Relaxed structures: Y4Zr3O12

In Y4Zr3O12, one Zr atom in 6 (site 2 of 2) was replaced by V, Hf or Ta. All runs used one cell of 38 atoms, in which the atoms and the lattice relaxed.

Y4Zr3O12 (P-1), relaxed in HISS:
{"group": "P-1", "cell": {"a": 6.29, "b": 6.344, "c": 6.525, "alpha": 99.92, "beta": 98.45, "gamma": 99.65}, "sites": [["O", "2i", 0.0222, 0.6791, 0.8818], ["O", "2i", 0.0784, 0.9116, 0.3036], ["O", "2i", 0.1705, 0.4301, 0.5748], ["O", "2i", 0.3131, 0.0656, 0.9405], ["O", "2i", 0.4095, 0.8111, 0.5648], ["O", "2i", 0.4137, 0.5844, 0.1799], ["Y", "2i", 0.3025, 0.1345, 0.6092], ["Y", "2i", 0.388, 0.6998, 0.866], ["Zr", "1a", 0, 0, 0], ["Zr", "2i", 0.1511, 0.602, 0.33]]}

V substituting for Zr (site 2 of 2) in Y4Zr3O12 (P-1), 1 in 6, spin-polarized, relaxed in HSE06:
38
Lattice="5.1748 6.2251 0.011 2.0051 -4.9552 -6.3195 -5.313 1.3109 -6.3431" pbc="T T T"
O 2.167 1.658 -10.706
O 0.814 -0.651 -10.05
Y -0.257 1.27 -10.148
O -0.231 -3.062 -9.924
O -3.199 -1.658 -9.09
O -2.196 0.671 -9.108
Y 3.035 2.631 -8.788
Zr 0.922 -2.038 -8.472
Zr -0.125 4.238 -8.407
O 0.64 2.278 -8.251
O -0.861 -2.117 -7.475
O 1.486 -0.479 -7.252
Y -2.445 -0.399 -7.179
Y 3.762 -0.414 -7.18
O 0.477 5.652 -7.005
O -3.364 1.784 -6.742
O 2.907 1.78 -6.683
Zr 1.998 -4.905 -6.273
Zr 0.97 1.258 -6.293
O 5.225 0.744 -5.907
O -1.011 0.813 -5.944
O 0.359 3.116 -5.571
O 1.447 -3.084 -5.51
Y -1.912 2.952 -5.51
Y 4.365 3.016 -5.448
O 2.759 4.7 -5.171
O 3.561 -1.586 -5.104
O 1.294 0.227 -4.447
Zr 0.919 4.639 -4.272
V 2.093 -1.647 -4.121
Y -1.14 -0.076 -3.855
O 3.995 1.921 -3.552
O 5.197 4.297 -3.592
O 0.989 3.224 -2.741
O 2.094 5.613 -2.743
Y 2.075 1.323 -2.493
O -0.306 0.944 -1.92
O 3.35 2.844 -1.102

V substituting for Zr (site 2 of 2) in Y4Zr3O12 (P-1), 1 in 6, spin-polarized, relaxed in PBEsol:
38
Lattice="5.1586 6.2068 0.0109 2.0046 -4.9454 -6.2932 -5.2916 1.303 -6.3062" pbc="T T T"
O 2.154 1.659 -10.641
Y -0.256 1.255 -10.112
O 0.817 -0.658 -10.012
O -0.237 -3.064 -9.879
O -2.172 0.665 -9.061
O -3.182 -1.657 -9.022
Y 3.03 2.617 -8.734
Zr 0.928 -2.044 -8.44
Zr -0.112 4.202 -8.343
O 0.65 2.246 -8.216
O -0.853 -2.114 -7.433
O 1.485 -0.488 -7.212
Y 3.748 -0.423 -7.152
Y -2.431 -0.406 -7.14
O 0.489 5.615 -6.922
O -3.338 1.769 -6.718
O 2.91 1.771 -6.644
Zr 0.97 1.252 -6.26
Zr 2 -4.894 -6.247
O 5.207 0.75 -5.892
O -1.013 0.807 -5.901
O 0.347 3.118 -5.579
O 1.469 -3.07 -5.473
Y -1.911 2.947 -5.481
Y 4.37 3.008 -5.419
O 3.574 -1.584 -5.096
O 2.768 4.671 -5.144
O 1.291 0.221 -4.414
Zr 0.912 4.639 -4.271
V 2.08 -1.638 -4.101
Y -1.138 -0.082 -3.835
O 5.194 4.278 -3.572
O 3.986 1.912 -3.533
O 0.991 3.217 -2.74
O 2.089 5.6 -2.733
Y 2.072 1.321 -2.482
O -0.297 0.934 -1.919
O 3.328 2.843 -1.1

V substituting for Zr (site 2 of 2) in Y4Zr3O12 (P-1), 1 in 6, spin-polarized, relaxed in r2SCAN:
38
Lattice="5.1918 6.2414 0.0099 2.0123 -4.9675 -6.3296 -5.3258 1.3116 -6.3492" pbc="T T T"
O 2.174 1.669 -10.717
Y -0.256 1.27 -10.166
O 0.818 -0.653 -10.066
O -0.237 -3.072 -9.939
O -3.205 -1.666 -9.097
O -2.19 0.671 -9.118
Y 3.047 2.635 -8.797
Zr 0.928 -2.044 -8.484
Zr -0.121 4.24 -8.405
O 0.647 2.273 -8.266
O -0.86 -2.121 -7.482
O 1.495 -0.484 -7.258
Y -2.445 -0.403 -7.189
Y 3.776 -0.417 -7.193
O 0.489 5.657 -6.993
O -3.369 1.786 -6.753
O 2.919 1.787 -6.687
Zr 2.007 -4.917 -6.284
Zr 0.974 1.261 -6.3
O -1.015 0.812 -5.949
O 5.243 0.752 -5.923
O 0.354 3.131 -5.597
O 1.459 -3.083 -5.516
Y -1.924 2.963 -5.515
Y 4.383 3.026 -5.454
O 2.775 4.705 -5.179
O 3.587 -1.593 -5.121
O 1.298 0.229 -4.45
Zr 0.922 4.654 -4.29
V 2.098 -1.655 -4.131
Y -1.143 -0.078 -3.858
O 4.006 1.926 -3.558
O 5.215 4.307 -3.59
O 0.996 3.232 -2.755
O 2.105 5.628 -2.747
Y 2.082 1.326 -2.501
O -0.305 0.942 -1.925
O 3.357 2.857 -1.105

V substituting for Zr (site 2 of 2) in Y4Zr3O12 (P-1), 1 in 6, spin-polarized, relaxed in HISS:
38
Lattice="5.166 6.2107 0.01 2.0034 -4.9442 -6.2993 -5.3053 1.3099 -6.3234" pbc="T T T"
Zr -3.305 -3.586 -12.577
O 2.161 1.66 -10.675
Y -0.261 1.263 -10.118
O 0.819 -0.648 -10.018
O -0.224 -3.055 -9.887
O -3.199 -1.654 -9.064
O -2.201 0.666 -9.087
Y 3.03 2.626 -8.763
Zr 0.926 -2.031 -8.44
Zr -0.123 4.228 -8.373
O 0.641 2.268 -8.222
O -0.858 -2.11 -7.452
O 1.488 -0.476 -7.23
Y -2.433 -0.396 -7.158
Y 3.761 -0.414 -7.153
O 0.478 5.641 -6.972
O -3.36 1.781 -6.722
O 2.9 1.776 -6.658
Zr 0.965 1.259 -6.28
O -1.009 0.815 -5.924
O 5.221 0.752 -5.891
O 0.352 3.115 -5.565
O 1.449 -3.062 -5.494
Y -1.923 2.953 -5.49
Y 4.354 3.011 -5.43
O 2.756 4.688 -5.156
O 3.562 -1.582 -5.086
O 1.292 0.217 -4.438
Zr 0.914 4.63 -4.267
V 2.083 -1.651 -4.116
Y -1.137 -0.078 -3.839
O 5.192 4.287 -3.575
O 3.996 1.915 -3.535
O 0.984 3.215 -2.739
O 2.084 5.599 -2.74
Y 2.071 1.319 -2.493
O -0.303 0.941 -1.909
O 3.344 2.839 -1.101

Hf substituting for Zr (site 2 of 2) in Y4Zr3O12 (P-1), 1 in 6, relaxed in HSE06:
38
Lattice="5.2329 6.2591 -0.0058 2.0212 -4.9598 -6.3358 -5.3351 1.3039 -6.3465" pbc="T T T"
O -1.513 -0.23 -11.544
O 2.219 1.654 -10.76
Y -0.221 1.255 -10.213
O 0.888 -0.643 -9.995
O -0.222 -3.042 -9.928
O -2.138 0.684 -9.099
O -3.24 -1.713 -9.038
Y 3.097 2.648 -8.818
Zr 0.959 -2.037 -8.445
Zr -0.102 4.222 -8.445
O 0.659 2.253 -8.272
O -0.85 -2.126 -7.48
Y -2.452 -0.402 -7.189
Y 3.838 -0.405 -7.187
O 1.545 -0.541 -7.121
O 0.49 5.712 -7.108
O -3.374 1.794 -6.726
O 2.921 1.792 -6.719
Zr 2.022 -4.955 -6.333
Zr 0.96 1.3 -6.343
O -1.002 0.812 -5.963
O 5.294 0.811 -5.962
O 1.436 -3.1 -5.576
O 0.368 3.155 -5.59
Y -1.926 3.009 -5.498
Y 4.375 3.007 -5.495
O 2.772 4.727 -5.206
O 1.265 0.338 -4.424
Hf 2.02 -1.625 -4.226
Zr 0.958 4.641 -4.248
Y -1.178 -0.049 -3.868
O 4.052 1.919 -3.587
O 5.173 4.316 -3.648
O 2.141 5.642 -2.76
O 1.028 3.244 -2.703
Y 2.136 1.348 -2.477
O -0.298 0.95 -1.928
O 3.421 2.834 -1.141

Hf substituting for Zr (site 2 of 2) in Y4Zr3O12 (P-1), 1 in 6, relaxed in PBEsol:
38
Lattice="5.216 6.2415 -0.0015 2.0177 -4.9527 -6.31 -5.3167 1.295 -6.3123" pbc="T T T"
O -1.5 -0.247 -11.488
O 2.205 1.651 -10.694
Y -0.217 1.241 -10.167
O 0.886 -0.656 -9.952
O -0.224 -3.048 -9.88
O -2.123 0.677 -9.055
O -3.223 -1.711 -8.993
Y 3.09 2.633 -8.766
Zr 0.961 -2.051 -8.402
Zr -0.096 4.191 -8.39
O 0.671 2.228 -8.241
O -0.853 -2.121 -7.442
Y -2.445 -0.41 -7.154
Y 3.823 -0.415 -7.156
O 1.546 -0.554 -7.074
O 0.496 5.678 -7.041
O -3.353 1.781 -6.693
O 2.923 1.779 -6.684
Zr 2.019 -4.947 -6.307
Zr 0.959 1.291 -6.311
O -1.005 0.807 -5.929
O 5.271 0.805 -5.933
O 1.431 -3.083 -5.571
O 0.362 3.155 -5.587
Y -1.916 2.999 -5.466
Y 4.368 2.997 -5.463
O 2.776 4.701 -5.178
O 1.254 0.338 -4.392
Hf 2.015 -1.616 -4.208
Zr 0.952 4.636 -4.232
Y -1.172 -0.055 -3.852
O 4.036 1.906 -3.566
O 5.157 4.295 -3.626
O 1.028 3.237 -2.69
O 2.139 5.628 -2.744
Y 2.129 1.342 -2.46
O -0.287 0.935 -1.929
O 3.399 2.833 -1.132

Hf substituting for Zr (site 2 of 2) in Y4Zr3O12 (P-1), 1 in 6, relaxed in r2SCAN:
38
Lattice="5.2479 6.2746 -0.0041 2.027 -4.9738 -6.3461 -5.3488 1.3041 -6.3537" pbc="T T T"
O -1.521 -0.24 -11.558
O 2.223 1.662 -10.768
Y -0.221 1.254 -10.226
O 0.888 -0.649 -10.01
O -0.227 -3.055 -9.943
O -3.244 -1.719 -9.054
O -2.141 0.681 -9.112
Y 3.106 2.651 -8.827
Zr 0.962 -2.048 -8.454
Zr -0.1 4.226 -8.445
O 0.666 2.25 -8.287
O -0.853 -2.129 -7.488
Y -2.455 -0.407 -7.199
Y 3.85 -0.41 -7.199
O 1.552 -0.546 -7.13
O 0.498 5.716 -7.098
O -3.38 1.796 -6.734
O 2.932 1.796 -6.723
Zr 0.964 1.3 -6.351
Zr 2.028 -4.967 -6.342
O -1.006 0.811 -5.97
O 5.308 0.811 -5.972
O 1.44 -3.098 -5.592
O 0.365 3.168 -5.612
Y -1.934 3.015 -5.503
Y 4.388 3.016 -5.498
O 2.785 4.731 -5.212
O 1.269 0.334 -4.427
Zr 0.961 4.655 -4.261
Hf 2.027 -1.63 -4.232
Y -1.179 -0.053 -3.871
O 4.06 1.922 -3.591
O 5.191 4.325 -3.646
O 2.151 5.655 -2.761
O 1.034 3.25 -2.713
Y 2.141 1.349 -2.482
O -0.295 0.945 -1.935
O 3.426 2.847 -1.14

Hf substituting for Zr (site 2 of 2) in Y4Zr3O12 (P-1), 1 in 6, relaxed in HISS:
38
Lattice="5.2246 6.2487 -0.0054 2.0198 -4.9534 -6.3171 -5.3279 1.3024 -6.3268" pbc="T T T"
O -1.51 -0.232 -11.508
O 2.213 1.652 -10.728
Y -0.219 1.251 -10.178
O 0.891 -0.643 -9.964
O -0.215 -3.039 -9.892
O -2.14 0.682 -9.076
O -3.239 -1.711 -9.012
Y 3.092 2.644 -8.794
Zr 0.962 -2.035 -8.413
Zr -0.098 4.215 -8.41
O 0.662 2.247 -8.245
O -0.849 -2.122 -7.458
Y -2.441 -0.402 -7.168
Y 3.84 -0.406 -7.167
O 1.547 -0.543 -7.094
O 0.491 5.699 -7.075
O -3.371 1.789 -6.705
O 2.915 1.786 -6.698
Zr 2.021 -4.949 -6.315
Zr 0.959 1.298 -6.325
O -0.998 0.813 -5.945
O 5.289 0.811 -5.945
O 1.432 -3.092 -5.568
O 0.364 3.154 -5.583
Y -1.931 3.004 -5.48
Y 4.362 3.001 -5.477
O 2.769 4.717 -5.189
O 1.26 0.338 -4.412
Hf 2.015 -1.624 -4.219
Zr 0.952 4.634 -4.243
Y -1.174 -0.05 -3.852
O 4.053 1.915 -3.57
O 5.169 4.308 -3.633
O 2.13 5.633 -2.757
O 1.022 3.238 -2.698
Y 2.132 1.346 -2.473
O -0.295 0.947 -1.921
O 3.414 2.831 -1.138

Ta substituting for Zr (site 2 of 2) in Y4Zr3O12 (P-1), 1 in 6, spin-polarized, relaxed in HSE06:
38
Lattice="5.2111 6.2599 -0.0206 2.0242 -4.9549 -6.3353 -5.304 1.3119 -6.3407" pbc="T T T"
O 2.221 1.671 -10.759
Y -0.227 1.276 -10.22
O 0.88 -0.628 -10.05
O -0.209 -3.038 -9.941
O -2.134 0.697 -9.107
O -3.226 -1.69 -9.018
Y 3.096 2.662 -8.83
Zr 0.965 -2.012 -8.493
Zr -0.092 4.213 -8.407
O 0.67 2.247 -8.283
O -0.815 -2.121 -7.479
O 1.545 -0.513 -7.183
Y -2.414 -0.39 -7.193
Y 3.827 -0.385 -7.219
O 0.518 5.688 -7.038
O -3.347 1.789 -6.739
O 2.931 1.817 -6.724
Zr -0.084 7.55 -6.354
Zr 0.981 1.301 -6.343
O -0.98 0.819 -5.95
O 5.28 0.82 -5.976
O 0.366 3.166 -5.632
O 1.498 -3.129 -5.468
Y -1.924 3.005 -5.509
Y 4.387 3.037 -5.491
O 3.736 -1.509 -5.222
O 2.793 4.73 -5.217
O 1.318 0.325 -4.435
Zr 0.957 4.66 -4.296
Ta 2.007 -1.66 -4.232
Y -1.153 -0.055 -3.865
O 4.043 1.937 -3.588
O 5.166 4.326 -3.567
O 1.022 3.254 -2.755
O 2.133 5.652 -2.786
Y 2.117 1.345 -2.493
O -0.295 0.974 -1.912
O 3.384 2.843 -1.135

Ta substituting for Zr (site 2 of 2) in Y4Zr3O12 (P-1), 1 in 6, spin-polarized, relaxed in PBEsol:
38
Lattice="5.2025 6.2357 -0.0269 2.0233 -4.9313 -6.2969 -5.2952 1.3132 -6.3063" pbc="T T T"
O 2.207 1.692 -10.692
Y -0.197 1.289 -10.175
O 0.881 -0.625 -10.009
O -0.229 -3.025 -9.883
O -2.071 0.688 -9.057
O -3.188 -1.657 -8.977
Y 3.095 2.656 -8.765
Zr 0.962 -2.001 -8.447
O 0.696 2.239 -8.257
Zr -0.096 4.197 -8.341
O -0.821 -2.103 -7.426
O 1.543 -0.503 -7.154
Y 3.81 -0.389 -7.178
Y -2.41 -0.376 -7.14
O 0.524 5.676 -6.998
O -3.325 1.781 -6.719
O 2.934 1.81 -6.672
Zr -5.289 1.31 -6.304
Zr 0.976 1.314 -6.326
O -0.983 0.831 -5.89
O 5.263 0.824 -5.946
O 0.344 3.196 -5.669
Y -1.923 2.994 -5.481
Y 4.39 3.03 -5.452
O 1.495 -3.065 -5.435
O 3.724 -1.512 -5.165
O 2.796 4.714 -5.19
O 1.307 0.253 -4.441
Zr 0.946 4.654 -4.29
Ta 2.014 -1.63 -4.16
Y -1.169 -0.06 -3.829
O 4.02 1.921 -3.562
O 5.157 4.299 -3.565
O 1.027 3.235 -2.766
O 2.125 5.635 -2.766
Y 2.113 1.327 -2.486
O -0.287 0.969 -1.913
O 3.356 2.837 -1.127

Ta substituting for Zr (site 2 of 2) in Y4Zr3O12 (P-1), 1 in 6, spin-polarized, relaxed in r2SCAN:
38
Lattice="5.2243 6.2781 -0.0214 2.03 -4.9691 -6.3455 -5.3159 1.3151 -6.3495" pbc="T T T"
O 2.221 1.682 -10.768
Y -0.223 1.283 -10.237
O 0.876 -0.63 -10.075
O -0.218 -3.05 -9.961
O -2.133 0.696 -9.123
O -3.223 -1.689 -9.033
Y 3.104 2.668 -8.842
Zr 0.966 -2.017 -8.512
Zr -0.088 4.221 -8.402
O 0.68 2.246 -8.303
O -0.816 -2.125 -7.488
O 1.551 -0.516 -7.198
Y -2.411 -0.392 -7.202
Y 3.837 -0.386 -7.238
O 0.533 5.692 -7.022
O -3.351 1.794 -6.757
O 2.944 1.824 -6.729
Zr 0.987 1.304 -6.352
Zr -0.083 7.574 -6.363
O -0.984 0.824 -5.955
O 5.29 0.82 -5.988
O 0.36 3.181 -5.663
O 1.508 -3.139 -5.462
Y -1.934 3.011 -5.519
Y 4.404 3.05 -5.494
O 3.729 -1.517 -5.23
O 2.808 4.738 -5.225
O 1.321 0.315 -4.444
Zr 0.958 4.679 -4.319
Ta 2.014 -1.666 -4.235
Y -1.153 -0.058 -3.868
O 4.049 1.944 -3.591
O 5.182 4.34 -3.555
O 1.027 3.263 -2.776
O 2.141 5.671 -2.791
Y 2.121 1.35 -2.502
O -0.294 0.977 -1.92
O 3.386 2.859 -1.133

Ta substituting for Zr (site 2 of 2) in Y4Zr3O12 (P-1), 1 in 6, spin-polarized, relaxed in HISS:
38
Lattice="5.2072 6.2488 -0.0171 2.0232 -4.9499 -6.3189 -5.2999 1.3059 -6.3202" pbc="T T T"
O 2.218 1.666 -10.728
Y -0.228 1.262 -10.184
O 0.888 -0.632 -10.011
O -0.201 -3.037 -9.905
O -2.142 0.693 -9.083
O -3.229 -1.697 -8.995
Y 3.093 2.653 -8.805
Zr 0.969 -2.015 -8.455
Zr -0.088 4.202 -8.377
O 0.671 2.236 -8.253
O -0.818 -2.12 -7.458
Y -2.407 -0.394 -7.174
Y 3.83 -0.391 -7.193
O 1.548 -0.524 -7.144
O 0.517 5.675 -7.013
O -3.347 1.782 -6.712
O 2.926 1.805 -6.702
Zr 0.979 1.293 -6.321
Zr -0.083 7.535 -6.329
O 5.279 0.821 -5.957
O -0.978 0.814 -5.934
O 0.365 3.156 -5.613
O 1.486 -3.111 -5.482
Y -1.929 3.002 -5.487
Y 4.373 3.024 -5.475
O 3.752 -1.517 -5.206
O 2.788 4.717 -5.198
O 1.314 0.33 -4.419
Zr 0.954 4.648 -4.282
Ta 2.005 -1.659 -4.23
Y -1.15 -0.057 -3.849
O 4.046 1.93 -3.572
O 5.168 4.314 -3.566
O 2.128 5.639 -2.778
O 1.017 3.246 -2.74
Y 2.116 1.344 -2.487
O -0.292 0.964 -1.906
O 3.384 2.838 -1.134
